Relaxed structures: AgCrSeTe

In AgCrSeTe, a fraction x of the Se atoms was replaced by S. Every composition used one cell of 12 atoms with 3 of these sites, and the atoms and the lattice relaxed.

AgCrSeTe (Cm), spin-polarized, relaxed in LDA (Quantum ESPRESSO):
{"group": "Cm", "cell": {"a": 6.535, "b": 3.773, "c": 7.347, "beta": 107.26}, "sites": [["Ag", "2a", 0.3559, 0.5, 0.5679], ["Cr", "2a", 0.4933, 0.5, 0.9798], ["Se", "2a", 0.2642, 0, 0.7927], ["Te", "2a", 0.2308, 0.5, 0.1922]]}

AgCrSTe (Cm), spin-polarized, relaxed in LDA (Quantum ESPRESSO):
{"group": "Cm", "cell": {"a": 6.274, "b": 3.622, "c": 7.325, "beta": 106.58}, "sites": [["Ag", "2a", 0.1434, 0, 0.4294], ["Cr", "2a", 0.01, 0, 0.0302], ["S", "2a", 0.2342, 0.5, 0.2029], ["Te", "2a", 0.2682, 0, 0.8049]]}
